Relaxed structures: MgZnO2

Biaxial strain was applied to MgZnO2 in the (100) plane. Positive strain is tensile. Indices refer to the conventional cell of the ordered crystal (Cm). On the hexagonal axes of the simpler crystal in which Mg and Zn aren't told apart, (100) is of the type {0001}. The atoms and the rest of the lattice relaxed, so that the only stress is the imposed one.

MgZnO2 (Cm), -1% biaxial strain in the (100) plane, relaxed in r2SCAN:
{"group": "Cm", "cell": {"a": 21.546, "b": 3.232, "c": 5.557, "beta": 104.75}, "sites": [["Mg", "2a", 0.0002, 0.5, 0.834], ["Mg", "2a", 0.1252, 0.5, 0.297], ["Mg", "2a", 0.2499, 0.5, 0.0785], ["Mg", "2a", 0.3746, 0.5, 0.5444], ["O", "2a", 0.0294, 0, 0.6988], ["O", "2a", 0.0307, 0.5, 0.1972], ["O", "2a", 0.1548, 0, 0.4882], ["O", "2a", 0.1552, 0.5, 0.9918], ["O", "2a", 0.2799, 0, 0.9465], ["O", "2a", 0.2801, 0.5, 0.4428], ["O", "2a", 0.4044, 0.5, 0.2385], ["O", "2a", 0.4058, 0, 0.7351], ["Zn", "2a", 0.1246, 0, 0.7928], ["Zn", "2a", 0.2498, 0, 0.5822], ["Zn", "2a", 0.3751, 0, 0.0383], ["Zn", "2a", 0.4997, 0.5, 0.3331]]}

MgZnO2 (Cm), -1% biaxial strain in the (100) plane, relaxed in PBEsol:
{"group": "Cm", "cell": {"a": 21.568, "b": 3.236, "c": 5.553, "beta": 104.64}, "sites": [["Mg", "2a", 0.0003, 0.5, 0.8343], ["Mg", "2a", 0.1252, 0.5, 0.2989], ["Mg", "2a", 0.2497, 0.5, 0.0765], ["Mg", "2a", 0.3744, 0.5, 0.5445], ["O", "2a", 0.0296, 0, 0.6984], ["O", "2a", 0.0306, 0.5, 0.1987], ["O", "2a", 0.1549, 0.5, 0.9915], ["O", "2a", 0.1552, 0, 0.4902], ["O", "2a", 0.2798, 0.5, 0.4421], ["O", "2a", 0.2803, 0, 0.9454], ["O", "2a", 0.4045, 0.5, 0.2375], ["O", "2a", 0.4058, 0, 0.7352], ["Zn", "2a", 0.1244, 0, 0.7935], ["Zn", "2a", 0.2498, 0, 0.5815], ["Zn", "2a", 0.3752, 0, 0.0381], ["Zn", "2a", 0.4995, 0.5, 0.3332]]}

MgZnO2 (Cm), +1% biaxial strain in the (100) plane, relaxed in r2SCAN:
{"group": "Cm", "cell": {"a": 21.133, "b": 3.297, "c": 5.669, "beta": 105.38}, "sites": [["Mg", "2a", 0.1241, 0, 0.4541], ["Mg", "2a", 0.2489, 0, 0.9205], ["Mg", "2a", 0.3734, 0, 0.7012], ["Mg", "2a", 0.4982, 0, 0.1644], ["O", "2a", 0.0953, 0.5, 0.2654], ["O", "2a", 0.0972, 0, 0.7634], ["O", "2a", 0.2213, 0, 0.5581], ["O", "2a", 0.2214, 0.5, 0.0549], ["O", "2a", 0.3463, 0.5, 0.5127], ["O", "2a", 0.3464, 0, 0.0102], ["O", "2a", 0.4704, 0, 0.8033], ["O", "2a", 0.4722, 0.5, 0.3034], ["Zn", "2a", 0.1235, 0.5, 0.9607], ["Zn", "2a", 0.2487, 0.5, 0.4156], ["Zn", "2a", 0.3742, 0.5, 0.2069], ["Zn", "2a", 0.4992, 0.5, 0.666]]}

MgZnO2 (Cm), +1% biaxial strain in the (100) plane, relaxed in PBEsol:
{"group": "Cm", "cell": {"a": 21.148, "b": 3.302, "c": 5.665, "beta": 105.28}, "sites": [["Mg", "2a", 0.1242, 0, 0.4538], ["Mg", "2a", 0.249, 0, 0.9224], ["Mg", "2a", 0.3733, 0, 0.6993], ["Mg", "2a", 0.4981, 0, 0.1639], ["O", "2a", 0.0952, 0.5, 0.2652], ["O", "2a", 0.0972, 0, 0.7645], ["O", "2a", 0.2211, 0.5, 0.0559], ["O", "2a", 0.2216, 0, 0.5587], ["O", "2a", 0.346, 0.5, 0.5107], ["O", "2a", 0.3467, 0, 0.0107], ["O", "2a", 0.4705, 0, 0.8018], ["O", "2a", 0.4721, 0.5, 0.304], ["Zn", "2a", 0.1234, 0.5, 0.9609], ["Zn", "2a", 0.2487, 0.5, 0.4162], ["Zn", "2a", 0.3744, 0.5, 0.2064], ["Zn", "2a", 0.4993, 0.5, 0.6662]]}

MgZnO2 (Cm), +2% biaxial strain in the (100) plane, relaxed in r2SCAN:
{"group": "Cm", "cell": {"a": 20.886, "b": 3.33, "c": 5.726, "beta": 105.75}, "sites": [["Mg", "2a", 0.0028, 0.5, 0.8367], ["Mg", "2a", 0.1275, 0.5, 0.2999], ["Mg", "2a", 0.2519, 0.5, 0.0802], ["Mg", "2a", 0.3768, 0.5, 0.5469], ["O", "2a", 0.0269, 0, 0.6952], ["O", "2a", 0.0289, 0.5, 0.1964], ["O", "2a", 0.1527, 0.5, 0.9886], ["O", "2a", 0.153, 0, 0.4868], ["O", "2a", 0.2778, 0, 0.9443], ["O", "2a", 0.2779, 0.5, 0.4415], ["O", "2a", 0.4017, 0.5, 0.2353], ["O", "2a", 0.4041, 0, 0.7344], ["Zn", "2a", 0.0015, 0, 0.3344], ["Zn", "2a", 0.1265, 0, 0.7932], ["Zn", "2a", 0.2521, 0, 0.5857], ["Zn", "2a", 0.3773, 0, 0.0399]]}

MgZnO2 (Cm), +2% biaxial strain in the (100) plane, relaxed in PBEsol:
{"group": "Cm", "cell": {"a": 20.895, "b": 3.334, "c": 5.721, "beta": 105.65}, "sites": [["Mg", "2a", 0.003, 0.5, 0.8372], ["Mg", "2a", 0.1277, 0.5, 0.3019], ["Mg", "2a", 0.2518, 0.5, 0.0784], ["Mg", "2a", 0.3767, 0.5, 0.5472], ["O", "2a", 0.0269, 0, 0.6946], ["O", "2a", 0.0289, 0.5, 0.198], ["O", "2a", 0.1524, 0.5, 0.988], ["O", "2a", 0.1533, 0, 0.4888], ["O", "2a", 0.2775, 0.5, 0.4408], ["O", "2a", 0.2781, 0, 0.9432], ["O", "2a", 0.4017, 0.5, 0.2342], ["O", "2a", 0.4042, 0, 0.7347], ["Zn", "2a", 0.0013, 0, 0.3342], ["Zn", "2a", 0.1263, 0, 0.7937], ["Zn", "2a", 0.2522, 0, 0.5851], ["Zn", "2a", 0.3774, 0, 0.0396]]}

MgZnO2 (Cm), +2% biaxial strain in the (100) plane, other dimensions held, relaxed in r2SCAN:
{"group": "Cm", "cell": {"a": 21.381, "b": 3.33, "c": 5.726, "beta": 105.33}, "sites": [["Mg", "2a", 0.0016, 0.5, 0.8354], ["Mg", "2a", 0.1265, 0.5, 0.2985], ["Mg", "2a", 0.251, 0.5, 0.0794], ["Mg", "2a", 0.3757, 0.5, 0.5458], ["O", "2a", 0.0281, 0, 0.6966], ["O", "2a", 0.0296, 0.5, 0.1969], ["O", "2a", 0.1537, 0.5, 0.9894], ["O", "2a", 0.1539, 0, 0.4876], ["O", "2a", 0.2787, 0.5, 0.4424], ["O", "2a", 0.2788, 0, 0.9453], ["O", "2a", 0.403, 0.5, 0.2366], ["O", "2a", 0.4048, 0, 0.7351], ["Zn", "2a", 0.0007, 0, 0.334], ["Zn", "2a", 0.1257, 0, 0.7925], ["Zn", "2a", 0.2511, 0, 0.5847], ["Zn", "2a", 0.3764, 0, 0.0392]]}

MgZnO2 (Cm), +2% biaxial strain in the (100) plane, other dimensions held, relaxed in PBEsol:
{"group": "Cm", "cell": {"a": 21.395, "b": 3.334, "c": 5.721, "beta": 105.24}, "sites": [["Mg", "2a", 0.0018, 0.5, 0.8358], ["Mg", "2a", 0.1266, 0.5, 0.3004], ["Mg", "2a", 0.2509, 0.5, 0.0777], ["Mg", "2a", 0.3756, 0.5, 0.5461], ["O", "2a", 0.0282, 0, 0.696], ["O", "2a", 0.0296, 0.5, 0.1984], ["O", "2a", 0.1534, 0.5, 0.9888], ["O", "2a", 0.1542, 0, 0.4895], ["O", "2a", 0.2784, 0.5, 0.4419], ["O", "2a", 0.2792, 0, 0.9442], ["O", "2a", 0.403, 0.5, 0.2355], ["O", "2a", 0.4049, 0, 0.7353], ["Zn", "2a", 0.0005, 0, 0.3338], ["Zn", "2a", 0.1255, 0, 0.793], ["Zn", "2a", 0.2511, 0, 0.5842], ["Zn", "2a", 0.3765, 0, 0.0389]]}
